Relaxed structures from a DFT study of Br on O's site in SnO (P4/nmm)

They can include metastable forms and reference structures, such as a clean host or a free molecule. Learned potentials proposed many of the starting structures, and made any amorphous part.

A periodic cell (BrO23Sn24, charge -1), relaxed in r2SCAN+rVV10:
48
Lattice="7.5891 -3.7946 4.7668 3.7946 7.5891 -4.7668 -3.7946 7.5891 4.7668" pbc="T T T"
Sn 2.999 3.456 -1.591
Sn 6.686 6.687 -1.239
Sn 2.839 10.359 -1.159
Sn 2.691 6.758 -1.111
O 4.758 3.399 -0.456
O 4.696 6.654 -0.095
O 0.918 10.463 -0.062
O 0.979 14.127 -0.083
O 10.373 4.564 -0.041
O 2.632 4.835 0.027
O 6.765 4.89 -0.036
O 4.791 10.324 0.005
O 2.914 12.225 0.002
Br 3.042 1.269 0.098
O 0.836 6.791 0.061
O 6.714 8.473 0.057
O 2.797 8.566 0.114
O 0.596 2.753 0.398
Sn 4.752 4.806 1.058
Sn 0.993 12.331 1.121
Sn 0.85 4.719 1.209
Sn 8.498 4.721 1.168
Sn 4.758 8.474 1.179
Sn 0.869 8.616 1.215
Sn 0.587 0.833 1.379
Sn 5.199 0.546 1.588
Sn -0.923 6.387 3.537
Sn 2.833 10.532 3.492
Sn 2.876 2.788 3.62
Sn 6.636 2.94 3.559
Sn 2.782 6.659 3.583
Sn 6.567 6.687 3.614
Sn 6.606 10.349 3.557
Sn 6.726 -1.022 3.697
O 6.712 1.028 4.647
O 2.884 4.659 4.723
O 2.712 8.605 4.677
O 4.659 10.416 4.742
O 4.89 -0.935 4.788
O 4.781 2.815 4.754
O 6.548 4.852 4.776
O 4.62 6.688 4.784
O 6.574 8.546 4.802
O 1.035 6.507 4.901
Sn 4.837 0.924 5.883
Sn 4.706 4.74 5.921
Sn 4.638 8.599 5.914
Sn 1.024 4.604 5.964

A periodic cell (BrO23Sn24, charge -1, atomic moments summing to 1 μB), relaxed in r2SCAN+rVV10:
48
Lattice="7.5891 -3.7946 4.7668 3.7946 7.5891 -4.7668 -3.7946 7.5891 4.7668" pbc="T T T"
Sn 2.901 3.01 -1.276
Sn 6.558 6.722 -1.222
Sn 2.84 6.721 -1.106
Sn 2.731 10.434 -1.12
O 1.016 2.809 -0.063
O 2.901 4.773 -0.071
O 6.629 4.818 -0.086
O 2.641 12.367 -0.007
O 4.835 2.89 0.058
O 8.496 2.872 0.068
O 1.003 6.637 0.078
O 4.722 6.716 0.063
O 2.83 8.6 0.078
O 0.869 10.408 0.064
O 0.537 14.326 0.264
Sn 1.02 4.632 1.12
Sn 8.419 4.86 1.14
Sn 4.787 4.8 1.162
Sn 4.751 8.644 1.182
Sn 0.852 12.43 1.171
Sn 0.556 1.009 1.302
Sn 0.95 8.554 1.254
Sn 5.188 1.286 1.59
Sn -0.731 6.09 3.096
Sn 6.641 -0.912 3.499
Sn 2.871 2.901 3.592
Sn 2.981 6.574 3.59
Sn 6.622 6.591 3.642
Sn 2.844 10.429 3.595
Sn 6.563 10.483 3.641
Sn 6.741 2.868 3.656
O 1.037 6.125 4.21
O 4.652 -0.831 4.621
O 6.71 0.899 4.731
O 2.773 1.051 4.735
O 4.824 2.794 4.739
O 0.885 2.96 4.729
O 6.591 8.509 4.682
O 6.468 -2.674 4.751
O 3.008 4.677 4.845
O 6.672 4.691 4.819
O 2.882 8.473 4.817
O 4.813 6.599 4.891
Br -0.783 8.175 4.878
Sn 0.952 4.819 5.829
Sn 4.71 0.936 5.852
Sn 4.806 8.525 5.937
Sn 4.8 4.677 6.016

A periodic cell (BrO23Sn24, charge -3), relaxed in r2SCAN+rVV10:
48
Lattice="7.5891 -3.7946 4.7668 3.7946 7.5891 -4.7668 -3.7946 7.5891 4.7668" pbc="T T T"
Sn 4.314 8.375 -2.902
Sn 2.685 3.46 -1.637
Sn 2.731 6.559 -1.194
Sn 6.636 6.732 -1.201
Sn 2.767 10.441 -1.157
O 0.915 3.31 -0.529
O 6.627 4.896 -0.066
O 4.704 6.729 -0.075
Br 2.634 1.119 0.02
O 4.718 10.388 -0.022
O 8.411 2.932 0.055
O 10.499 4.706 0.132
O 0.922 6.536 0.111
O 8.551 6.634 0.111
O 2.72 8.58 0.051
O 0.848 10.553 0.132
O 2.997 4.729 0.168
O 5.106 2.847 0.276
Sn 0.952 4.586 1.12
Sn 4.679 8.531 1.139
Sn 0.946 12.517 1.143
Sn 4.84 4.754 1.211
Sn 8.483 4.769 1.216
Sn 0.918 8.573 1.232
Sn 5.141 0.926 1.261
Sn -0.923 6.334 3.435
Sn 2.822 6.53 3.538
Sn 6.587 -0.984 3.594
Sn 2.824 2.819 3.59
Sn 6.677 2.813 3.644
Sn 6.658 6.707 3.627
Sn 2.806 10.527 3.587
Sn 6.606 10.476 3.58
O -2.848 6.279 4.304
O 2.922 8.463 4.494
O 6.728 4.743 4.727
O 4.743 6.536 4.678
O 6.517 0.93 4.777
O 2.882 0.979 4.81
O 4.797 2.888 4.759
O 2.856 4.673 4.81
O 1.059 6.607 4.816
O 6.468 8.625 4.776
O -0.857 4.732 4.856
Sn 4.798 4.74 5.905
Sn 4.652 8.553 5.886
Sn 4.749 0.951 5.963
Sn 0.99 4.728 5.987

A periodic cell (BrO23Sn24, charge -2, atomic moments summing to 0.5 μB), relaxed in r2SCAN+rVV10:
48
Lattice="7.5891 -3.7946 4.7668 3.7946 7.5891 -4.7668 -3.7946 7.5891 4.7668" pbc="T T T"
Sn 2.99 3.453 -1.603
Sn 6.707 6.67 -1.238
Sn 2.849 10.366 -1.158
Sn 2.689 6.757 -1.104
O 4.76 3.435 -0.473
O 4.688 6.653 -0.079
O 0.918 10.463 -0.074
O 0.979 14.132 -0.062
O 8.457 2.84 -0.008
O 10.383 4.565 -0.004
O 2.617 4.827 0.024
O 6.774 4.899 0.001
O 4.792 10.338 0.012
O 2.907 12.233 0.003
Br 3.04 1.263 0.05
O 0.841 6.804 0.075
O 6.708 8.465 0.054
O 2.801 8.57 0.116
O 0.591 2.762 0.482
Sn 4.752 4.807 1.068
Sn 0.998 12.33 1.119
Sn 0.861 4.736 1.24
Sn 8.514 4.75 1.19
Sn 4.761 8.494 1.179
Sn 0.864 8.631 1.217
Sn 0.615 0.836 1.402
Sn 5.213 0.568 1.654
Sn 6.64 2.92 3.546
Sn -0.915 6.383 3.501
Sn 2.839 10.531 3.493
Sn 2.877 2.775 3.588
Sn 2.767 6.686 3.582
Sn 6.56 6.696 3.608
Sn 6.609 10.362 3.582
Sn 6.795 -1.023 3.676
O 6.731 1.033 4.669
O 4.777 2.802 4.74
O 2.89 4.659 4.703
O 2.699 8.634 4.67
O 4.917 -0.928 4.758
O 6.538 4.857 4.756
O 4.606 6.708 4.79
O 6.573 8.547 4.799
O 1.023 6.521 4.862
Sn 4.848 0.92 5.876
Sn 4.703 4.744 5.917
Sn 4.612 8.609 5.932
Sn 1.036 4.646 5.96

A periodic cell (BrO23Sn24, atomic moments summing to 0.5 μB), relaxed in r2SCAN+rVV10:
48
Lattice="7.5891 -3.7946 4.7668 3.7946 7.5891 -4.7668 -3.7946 7.5891 4.7668" pbc="T T T"
Sn 2.808 2.713 -1.246
Sn 2.839 6.517 -1.141
Sn 2.852 10.547 -1.147
Sn 6.568 6.578 -1.036
O 10.13 4.765 -0.352
O 4.904 2.714 -0.192
O 2.881 8.523 -0.152
O 0.756 2.712 -0.045
O 8.576 2.811 0.046
O 2.817 4.501 -0.008
O 6.524 8.607 0.029
O 1.032 10.486 0.032
O 6.677 4.684 0.082
O 4.649 6.506 0.097
O 1.061 6.578 0.082
O 4.592 10.555 0.14
Sn 5.488 1.014 1.113
Sn 4.701 4.55 1.141
Sn 0.937 12.432 1.118
Sn 0.206 0.942 1.183
Sn 0.91 4.638 1.157
Sn 8.481 4.714 1.162
Sn 1.098 8.529 1.152
Sn 4.67 8.544 1.151
Br 2.857 0.999 1.321
Sn 6.533 -0.88 3.514
Sn 2.915 6.515 3.49
Sn 6.547 10.399 3.455
Sn 2.98 10.491 3.463
Sn 6.749 2.889 3.617
Sn 6.734 6.555 3.596
Sn -0.97 6.812 3.56
Sn 2.715 2.982 3.725
O 3.172 8.473 4.378
O 6.663 8.495 4.649
O 6.647 1 4.702
O 4.763 2.905 4.67
O -0.98 4.987 4.73
O 4.833 6.491 4.684
O -3.032 6.786 4.681
O 1.097 6.825 4.705
O 4.703 -0.833 4.809
O 6.797 4.722 4.852
O 2.807 4.796 4.917
Sn 4.886 8.461 5.836
Sn 4.74 1.04 5.896
Sn 4.77 4.727 5.926
Sn 0.878 4.946 5.961

A periodic cell (BrO23Sn24, charge +1), relaxed in r2SCAN+rVV10:
48
Lattice="7.5891 -3.7946 4.7668 3.7946 7.5891 -4.7668 -3.7946 7.5891 4.7668" pbc="T T T"
Sn 2.858 2.915 -1.132
Sn 2.86 6.593 -1.074
Sn 6.635 6.661 -1.102
Sn 2.821 10.417 -1.115
O 10.242 4.753 -0.214
O 0.879 2.736 -0.002
O 4.966 2.852 0.025
O 6.732 4.787 0.008
O 2.871 8.523 -0.008
O 4.698 10.481 0.025
O 2.753 12.357 0.02
O 0.748 14.255 -0.006
O 2.868 4.622 0.082
O 1.044 6.589 0.142
O 4.736 6.588 0.077
O 6.61 8.574 0.086
O 0.965 10.4 0.077
Br 2.987 0.751 0.659
Sn 8.508 4.725 1.144
Sn 0.909 12.374 1.131
Sn 0.386 0.887 1.236
Sn 0.94 4.625 1.189
Sn 4.81 4.733 1.214
Sn 1.048 8.528 1.245
Sn 4.735 8.559 1.205
Sn 5.487 1.262 1.409
Sn -0.85 6.38 3.466
Sn 2.931 6.504 3.536
Sn 6.605 10.381 3.508
Sn 2.952 10.475 3.541
Sn 6.618 -0.925 3.551
Sn 6.712 6.521 3.626
Sn 2.851 2.833 3.666
Sn 6.781 2.872 3.722
O 1.05 6.35 4.47
O 3.013 8.431 4.62
O 4.837 2.806 4.744
O 6.651 8.452 4.668
O 4.755 -0.855 4.774
O 6.716 0.951 4.75
O 2.956 4.643 4.819
O 4.846 6.511 4.775
O 4.762 10.375 4.799
O 6.757 4.679 4.878
Sn 4.886 8.442 5.838
Sn 4.786 0.959 5.928
Sn 0.998 4.789 5.892
Sn 4.795 4.68 5.97

A periodic cell (BrO23Sn24, charge +1), relaxed in r2SCAN+rVV10:
48
Lattice="7.5891 -3.7946 4.7668 3.7946 7.5891 -4.7668 -3.7946 7.5891 4.7668" pbc="T T T"
Sn 2.917 3.101 -1.351
Sn 6.593 6.721 -1.212
Sn 2.921 6.67 -1.097
Sn 2.795 10.418 -1.109
O 1.012 3.028 -0.223
O 6.668 4.77 -0.162
O 4.886 2.802 -0.06
O 1.021 6.558 -0.054
O 2.995 4.765 -0.012
O 2.861 8.535 0.043
O 0.926 10.373 0.023
O 2.765 12.381 -0.038
O 4.802 6.671 0.066
O 0.482 14.239 0.341
Sn 8.46 4.82 1.044
Sn 1.033 4.671 1.053
Sn 4.874 4.712 1.129
Sn 0.955 8.49 1.137
Sn 0.904 12.35 1.139
Sn 5.162 0.996 1.175
Sn 4.781 8.593 1.168
Sn 0.437 0.858 1.415
Sn -0.535 6.19 3.219
Sn 6.676 -0.871 3.543
Sn 3.045 6.517 3.549
Sn 2.914 10.44 3.487
Sn 6.688 2.781 3.578
Sn 2.855 2.861 3.583
Sn 6.691 6.556 3.551
Sn 6.649 10.443 3.583
O 1.127 6.481 4.545
O 6.641 8.441 4.602
O 3.032 8.472 4.642
O 6.552 -2.664 4.698
O 4.659 -0.854 4.666
O 2.806 1.034 4.733
O 4.795 2.797 4.684
O 0.915 2.924 4.732
O 6.718 4.627 4.699
O 4.781 10.465 4.717
O 6.646 0.934 4.796
O 2.961 4.658 4.805
O 4.853 6.534 4.786
Br -1.091 8.314 4.76
Sn 4.878 8.525 5.822
Sn 4.715 0.95 5.88
Sn 4.841 4.65 5.914
Sn 1.021 4.764 5.895

A periodic cell (BrO23Sn24, atomic moments summing to 0.5 μB), relaxed in r2SCAN+rVV10:
48
Lattice="7.5891 -3.7946 4.7668 3.7946 7.5891 -4.7668 -3.7946 7.5891 4.7668" pbc="T T T"
Sn 2.908 2.999 -1.247
Sn 6.569 6.702 -1.194
Sn 2.877 6.696 -1.104
Sn 2.763 10.399 -1.096
O 1.03 2.81 -0.071
O 6.647 4.796 -0.087
O 8.535 2.858 0.032
O 2.924 4.76 -0.038
O 1.012 6.615 0.046
O 2.676 12.339 -0.003
O 4.866 2.885 0.085
O 4.748 6.701 0.079
O 2.855 8.571 0.088
O 0.889 10.379 0.063
O 0.555 14.313 0.278
Sn 1.042 4.632 1.124
Sn 8.446 4.838 1.111
Sn 4.808 4.813 1.182
Sn 0.966 8.536 1.233
Sn 4.77 8.629 1.205
Sn 0.872 12.413 1.169
Sn 0.551 0.995 1.321
Sn 5.236 1.307 1.535
Sn -0.707 6.09 3.147
Sn 6.657 -0.923 3.526
Sn 2.895 2.864 3.616
Sn 3.01 6.537 3.588
Sn 6.655 6.575 3.624
Sn 2.878 10.424 3.59
Sn 6.612 10.463 3.618
Sn 6.729 2.82 3.703
O 1.067 6.14 4.252
O 4.67 -0.85 4.647
O 6.499 -2.686 4.737
O 0.925 2.939 4.738
O 6.631 8.493 4.66
O 6.719 0.881 4.77
O 2.8 1.024 4.766
O 4.839 2.773 4.784
O 6.683 4.662 4.793
O 2.915 8.465 4.811
O 3.041 4.658 4.85
O 4.844 6.589 4.875
Br -0.772 8.158 4.928
Sn 0.984 4.789 5.838
Sn 4.716 0.917 5.893
Sn 4.857 8.519 5.911
Sn 4.833 4.689 6.022

A periodic cell (BrO23Sn24, atomic moments summing to 0.5 μB), relaxed in r2SCAN+rVV10:
48
Lattice="7.5891 -3.7946 4.7668 3.7946 7.5891 -4.7668 -3.7946 7.5891 4.7668" pbc="T T T"
Sn 3.011 3.398 -1.558
Sn 6.689 6.676 -1.182
Sn 2.698 6.736 -1.096
Sn 2.846 10.367 -1.142
O 4.775 3.364 -0.448
O 10.351 4.593 -0.061
O 4.7 6.644 -0.081
O 0.924 10.467 -0.061
O 2.64 4.809 0.006
O 6.757 4.869 -0.008
O 4.778 10.34 0.02
O 2.903 12.245 0.012
Br 3.008 1.255 0.131
O 0.848 6.774 0.086
O 6.704 8.48 0.071
O 2.796 8.558 0.098
O 0.603 2.768 0.345
Sn 4.754 4.788 1.065
Sn 0.964 12.345 1.087
Sn 0.851 4.717 1.197
Sn 8.499 4.729 1.17
Sn 4.75 8.483 1.184
Sn 0.876 8.619 1.206
Sn 0.562 0.866 1.348
Sn 5.213 0.579 1.534
Sn -0.924 6.393 3.537
Sn 2.861 10.515 3.509
Sn 2.864 2.785 3.631
Sn 6.644 2.931 3.587
Sn 2.794 6.626 3.577
Sn 6.579 6.665 3.598
Sn 6.599 10.362 3.554
Sn 6.695 -1.004 3.688
O 6.69 1.03 4.663
O 2.871 4.666 4.721
O -2.826 6.562 4.68
O 2.746 8.597 4.676
O 4.865 -0.921 4.798
O 4.772 2.83 4.758
O 6.567 4.841 4.779
O 4.636 6.675 4.755
O 6.585 8.537 4.774
O 4.678 10.419 4.753
O 1.038 6.532 4.899
Sn 4.829 0.948 5.893
Sn 4.706 4.752 5.908
Sn 4.675 8.587 5.882
Sn 1.017 4.624 5.961

A periodic cell (BrO49Sn50, charge +1), relaxed in r2SCAN+rVV10:
100
Lattice="0 -11.3837 4.7668 -7.5891 3.7946 9.5336 -11.3837 3.7946 -4.7668" pbc="T T T"
Sn -8.504 -0.86 -1.16
Sn -12.379 -0.984 -1.146
Sn -12.358 2.779 -1.076
Sn -8.563 2.838 -1.133
O -10.433 -4.383 -0.255
O -4.698 -2.769 -0.063
O -8.418 -2.72 0.046
O -10.443 -0.967 -0.035
O -6.583 -0.864 -0.041
O -2.775 -0.927 0.022
O -12.359 0.9 0.018
O -8.559 0.96 0.027
O -4.703 0.962 0.016
O -14.22 2.815 0.028
O -10.473 2.816 0.04
O -12.444 -2.789 0.093
Sn -2.848 -2.879 1.116
Sn -10.463 -2.808 1.141
Sn -14.226 4.71 1.101
Sn -6.553 -2.757 1.165
Sn -14.269 0.913 1.183
Sn -10.456 0.906 1.173
Sn -6.624 0.958 1.159
Sn -2.887 0.99 1.167
Sn -6.29 -6.453 1.343
Sn -10.908 -6.896 1.503
Sn -15.887 6.152 3.312
Sn -4.73 -8.543 3.618
Sn -0.972 -8.447 3.621
Sn -8.559 -4.759 3.618
Sn -12.359 -4.72 3.635
Sn -4.775 -4.726 3.646
Sn -12.352 -0.966 3.623
Sn -8.573 -0.98 3.576
Sn -4.76 -0.966 3.589
Sn -16.138 2.757 3.588
Sn -8.512 2.816 3.601
Sn -12.297 2.856 3.607
O -6.645 -8.566 4.745
O -4.792 -6.631 4.743
O -8.572 -2.864 4.742
O -6.663 -0.982 4.703
O -8.541 0.908 4.74
O -12.332 0.963 4.731
O -10.385 2.807 4.743
O -14.22 2.881 4.731
O -0.965 -10.301 4.781
O -2.9 -8.496 4.817
O -12.358 -6.652 4.78
O -8.541 -6.668 4.778
O -14.265 -4.764 4.763
O -10.444 -4.77 4.763
O -6.667 -4.738 4.789
O -2.925 -4.73 4.768
O -12.365 -2.867 4.807
O -4.766 -2.84 4.77
O -14.229 -0.961 4.806
O -10.464 -0.965 4.763
O -16.087 0.948 4.774
O -4.744 0.896 4.761
O -6.631 2.803 4.805
O -16.244 4.663 4.759
O -12.233 4.679 4.825
O -18.392 6.545 5.119
Sn -10.441 -6.652 5.942
Sn -6.651 -6.654 5.921
Sn -14.265 -2.857 5.926
Sn -10.449 -2.858 5.932
Sn -6.678 -2.84 5.908
Sn -10.427 0.931 5.899
Sn -6.677 0.881 5.897
Sn -14.188 0.983 5.906
Sn -18.121 4.603 5.927
Sn -14.199 4.721 5.897
Sn -2.92 -6.629 5.962
Sn -16.209 -0.5 8.199
Sn -8.606 -1.025 8.313
Sn -4.767 -8.571 8.377
Sn -12.258 -4.841 8.363
Sn -8.543 -4.775 8.376
Sn -4.731 -4.746 8.373
Sn -12.352 -0.938 8.365
Sn -8.526 2.812 8.42
Sn -12.284 2.893 8.352
O -14.19 -5.021 9.297
O -6.674 -1.053 9.425
O -8.484 -6.67 9.514
O -4.761 -6.642 9.497
O -6.644 -4.716 9.505
O -12.327 -2.952 9.491
Br -16.258 -2.914 9.493
O -8.579 -2.862 9.537
O -10.527 -1.004 9.52
O -8.607 0.788 9.464
O -10.391 -4.795 9.576
O -14.075 -0.899 9.677
Sn -6.662 -2.849 10.633
Sn -10.372 -6.693 10.718
Sn -6.629 -6.647 10.678
Sn -10.415 -2.885 10.691

A periodic cell (BrO23Sn24, charge +1), relaxed in r2SCAN+rVV10:
48
Lattice="7.5891 -3.7946 4.7668 3.7946 7.5891 -4.7668 -3.7946 7.5891 4.7668" pbc="T T T"
Sn 2.825 2.89 -1.17
Sn 2.819 6.565 -1.143
Sn 6.601 6.648 -1.101
Sn 2.839 10.481 -1.143
O 4.906 2.807 -0.16
O 2.851 8.516 -0.115
O 0.758 14.28 -0.077
O 0.745 2.782 -0.024
O 2.809 4.601 0.033
O 6.691 4.761 -0.016
O 4.686 6.554 0.023
O 6.573 8.585 0.041
O 0.988 10.466 0.016
O 1.011 6.605 0.068
O 4.637 10.494 0.078
Br 2.827 0.98 0.921
Sn 5.458 0.978 1.122
Sn 4.772 4.64 1.126
Sn 0.868 4.677 1.146
Sn 8.46 4.732 1.106
Sn 0.903 12.387 1.104
Sn 0.214 0.921 1.2
Sn 1.043 8.537 1.157
Sn 4.68 8.535 1.151
Sn 6.561 -0.886 3.509
Sn 2.911 6.508 3.474
Sn 6.552 10.375 3.452
Sn 2.947 10.497 3.451
Sn 6.729 2.906 3.591
Sn 6.701 6.547 3.569
Sn -0.965 6.627 3.605
Sn 2.748 2.902 3.67
O 6.378 -2.84 4.429
O 3.12 8.482 4.395
O 4.765 2.879 4.647
O 6.643 1.021 4.675
O 4.799 6.504 4.679
O 1.114 6.723 4.71
O 6.634 8.467 4.652
O 4.729 -0.83 4.775
O 2.827 4.719 4.82
O 6.746 4.726 4.822
O -0.977 4.884 4.761
O 4.757 10.403 4.781
Sn 4.847 8.474 5.79
Sn 4.759 1.031 5.862
Sn 4.758 4.713 5.894
Sn 0.95 4.855 5.945

A periodic cell (BrO23Sn24, charge +1), relaxed in r2SCAN+rVV10:
48
Lattice="7.5891 -3.7946 4.7668 3.7946 7.5891 -4.7668 -3.7946 7.5891 4.7668" pbc="T T T"
Sn 2.812 2.855 -1.134
Sn 2.838 6.557 -1.119
Sn 6.602 6.655 -1.065
Sn 2.847 10.483 -1.131
O 10.151 4.767 -0.313
O 4.933 2.773 -0.137
O 2.87 8.515 -0.108
O 0.753 2.771 0.004
O 6.707 4.753 0.014
O 1.01 10.457 0.035
O 0.737 14.302 -0.049
O 8.571 2.804 0.07
O 2.819 4.57 0.066
O 4.694 6.532 0.062
O 1.031 6.588 0.084
O 6.551 8.607 0.071
O 4.622 10.518 0.116
Br 2.835 0.942 1.013
Sn 5.483 0.998 1.144
Sn 0.911 12.391 1.114
Sn 0.2 0.928 1.221
Sn 4.776 4.627 1.155
Sn 0.874 4.678 1.174
Sn 8.466 4.727 1.157
Sn 1.059 8.527 1.175
Sn 4.679 8.541 1.176
Sn 6.557 -0.877 3.537
Sn 2.911 6.499 3.491
Sn 6.55 10.386 3.49
Sn 2.969 10.493 3.479
Sn 6.729 2.893 3.612
Sn 6.709 6.534 3.594
Sn -0.943 6.657 3.621
Sn 2.739 2.909 3.688
O 3.147 8.473 4.413
O 6.648 1.022 4.716
O 4.758 2.878 4.662
O 4.81 6.482 4.69
O 1.115 6.751 4.717
O 6.642 8.448 4.669
O 4.714 -0.809 4.803
O 2.824 4.722 4.849
O 6.767 4.709 4.844
O -0.98 4.921 4.774
Sn 4.86 8.451 5.818
Sn 4.75 1.039 5.893
Sn 4.762 4.707 5.917
Sn 0.95 4.87 5.963

A periodic cell (BrO23Sn24, charge +1), relaxed in HSE06:
48
Lattice="7.5891 -3.7946 4.7668 3.7946 7.5891 -4.7668 -3.7946 7.5891 4.7668" pbc="T T T"
Sn 2.898 3.126 -1.37
Sn 6.601 6.733 -1.206
Sn 2.926 6.668 -1.068
Sn 2.776 10.417 -1.117
O 1.045 3.119 -0.349
O 6.666 4.778 -0.182
O 1.026 6.528 -0.066
O 2.697 12.369 -0.08
O 4.946 2.814 0.016
O 3.037 4.774 -0.025
O 2.859 8.53 0.046
O 0.912 10.354 0.018
O 4.814 6.7 0.068
O 0.472 14.241 0.338
Sn 1.027 4.657 1.024
Sn 8.444 4.823 1.041
Sn 4.888 4.744 1.12
Sn 0.954 8.494 1.133
Sn 0.901 12.34 1.11
Sn 5.19 1.105 1.248
Sn 4.787 8.608 1.152
Sn 0.441 0.796 1.456
Sn -0.564 6.191 3.221
Sn 2.91 10.442 3.519
Sn 6.678 -0.878 3.557
Sn 6.688 2.76 3.61
Sn 2.875 2.873 3.598
Sn 3.027 6.508 3.574
Sn 6.682 6.544 3.551
Sn 6.634 10.43 3.592
O 1.093 6.37 4.48
O 6.633 8.436 4.571
O 4.623 -0.86 4.694
O 2.805 1.061 4.726
O 4.816 2.799 4.704
O 0.896 2.933 4.704
O 6.73 4.606 4.689
O 3.017 8.441 4.684
O 4.784 10.451 4.717
O 6.562 -2.623 4.764
O 6.628 0.91 4.806
O 2.981 4.643 4.834
O 4.858 6.519 4.779
Br -1.065 8.354 4.764
Sn 4.883 8.503 5.797
Sn 4.711 0.948 5.872
Sn 4.862 4.649 5.91
Sn 1.026 4.753 5.86

A periodic cell (BrO23Sn24, net moment 1 μB), relaxed in HSE06:
48
Lattice="7.5891 -3.7946 4.7668 3.7946 7.5891 -4.7668 -3.7946 7.5891 4.7668" pbc="T T T"
Sn 2.817 2.72 -1.213
Sn 2.845 6.519 -1.129
Sn 2.851 10.544 -1.135
Sn 6.565 6.59 -1.035
O 10.123 4.767 -0.337
O 4.923 2.717 -0.182
O 2.879 8.522 -0.158
O 0.747 2.713 -0.038
O 8.573 2.81 0.046
O 2.82 4.501 -0.002
O 6.514 8.611 0.037
O 1.036 10.487 0.032
O 6.679 4.698 0.07
O 4.653 6.504 0.095
O 1.064 6.576 0.073
O 4.591 10.559 0.135
Sn 5.493 1.011 1.095
Sn 0.91 4.639 1.135
Sn 4.702 4.556 1.129
Sn 8.468 4.712 1.15
Sn 1.099 8.525 1.131
Sn 4.662 8.548 1.134
Sn 0.935 12.437 1.096
Sn 0.218 0.939 1.164
Br 2.862 0.997 1.331
Sn 6.536 -0.878 3.536
Sn 2.917 6.512 3.511
Sn 6.541 10.4 3.476
Sn 2.978 10.491 3.479
Sn 6.742 2.886 3.627
Sn 6.734 6.548 3.612
Sn -0.97 6.811 3.59
Sn 2.715 2.975 3.732
O 3.177 8.471 4.378
O 6.656 8.486 4.649
O 6.642 1.008 4.704
O 4.758 2.903 4.67
O -0.981 4.992 4.732
O 4.838 6.487 4.686
O -3.049 6.786 4.676
O 1.106 6.821 4.71
O 4.695 -0.826 4.8
O 6.804 4.716 4.848
O 2.811 4.786 4.916
Sn 4.886 8.465 5.821
Sn 4.737 1.037 5.878
Sn 4.776 4.723 5.908
Sn 0.881 4.941 5.946

A periodic cell (BrO23Sn24, charge -1), relaxed in HSE06:
48
Lattice="7.5891 -3.7946 4.7668 3.7946 7.5891 -4.7668 -3.7946 7.5891 4.7668" pbc="T T T"
Sn 3.011 3.46 -1.58
Sn 6.685 6.682 -1.231
Sn 2.686 6.773 -1.109
Sn 2.84 10.367 -1.143
O 4.763 3.414 -0.449
O 4.687 6.664 -0.1
O 0.921 10.463 -0.067
O 0.983 14.106 -0.096
O 10.362 4.556 -0.041
O 2.62 4.845 0.006
O 6.776 4.896 -0.04
O 0.844 6.809 0.043
O 6.722 8.471 0.05
O 4.802 10.326 0
O 2.917 12.229 0.004
Br 3.044 1.27 0.112
O 2.8 8.576 0.11
O 0.581 2.749 0.388
Sn 4.757 4.836 1.043
Sn 0.999 12.332 1.104
Sn 0.842 4.713 1.184
Sn 8.491 4.724 1.163
Sn 4.763 8.48 1.159
Sn 0.868 8.615 1.198
Sn 0.573 0.843 1.357
Sn 5.189 0.542 1.576
Sn -0.927 6.382 3.548
Sn 2.838 10.515 3.508
Sn 2.885 2.785 3.625
Sn 6.638 2.935 3.576
Sn 2.78 6.663 3.603
Sn 6.564 6.69 3.632
Sn 6.603 10.333 3.583
Sn 6.715 -1.018 3.705
O 6.709 1.035 4.647
O 2.889 4.646 4.724
O 2.71 8.594 4.688
O 4.906 -0.928 4.799
O 4.781 2.81 4.753
O 6.54 4.856 4.78
O 4.615 6.681 4.784
O 6.571 8.54 4.815
O 4.651 10.405 4.761
O 1.053 6.498 4.918
Sn 4.837 0.924 5.871
Sn 4.699 4.737 5.91
Sn 4.634 8.586 5.911
Sn 1.038 4.6 5.956

A periodic cell (BrO23Sn24, charge -3), relaxed in HSE06:
48
Lattice="7.5891 -3.7946 4.7668 3.7946 7.5891 -4.7668 -3.7946 7.5891 4.7668" pbc="T T T"
Sn 4.255 8.337 -2.919
Sn 2.635 3.535 -1.585
Sn 2.719 6.55 -1.262
Sn 6.567 6.741 -1.238
Sn 2.812 10.421 -1.186
O 0.956 13.794 -0.475
O 0.922 3.259 -0.434
Br 2.714 1.084 -0.067
O 6.578 4.953 -0.063
O 4.627 6.796 -0.139
O 8.329 2.953 0.085
O 10.486 4.645 0.118
O 0.987 6.538 0.108
O 8.614 6.622 0.103
O 2.685 8.728 0.126
O 0.768 10.598 0.188
O 2.954 12.316 0.194
O 3.016 4.663 0.254
O 5.145 2.849 0.354
Sn 0.993 4.624 1.133
Sn 4.641 8.552 1.09
Sn 5.091 0.89 1.227
Sn 4.842 4.749 1.239
Sn 8.459 4.796 1.207
Sn 0.891 8.642 1.237
Sn 0.988 12.505 1.172
Sn -0.94 6.223 3.437
Sn 6.603 -0.977 3.626
Sn 2.844 2.805 3.565
Sn 2.832 6.512 3.565
Sn 6.633 10.454 3.596
Sn 2.782 10.562 3.634
Sn 6.726 2.82 3.653
Sn 6.657 6.742 3.658
O 2.916 8.447 4.527
O 6.538 0.963 4.747
O 0.959 2.796 4.681
O 4.823 2.901 4.69
O 6.746 4.736 4.704
O 4.739 6.51 4.668
O 2.911 0.962 4.755
O 2.879 4.635 4.774
O 6.402 8.664 4.792
O 1.117 6.557 4.85
Sn 4.615 8.596 5.849
Sn 4.757 0.949 5.904
Sn 4.807 4.715 5.853
Sn 1.033 4.708 5.978
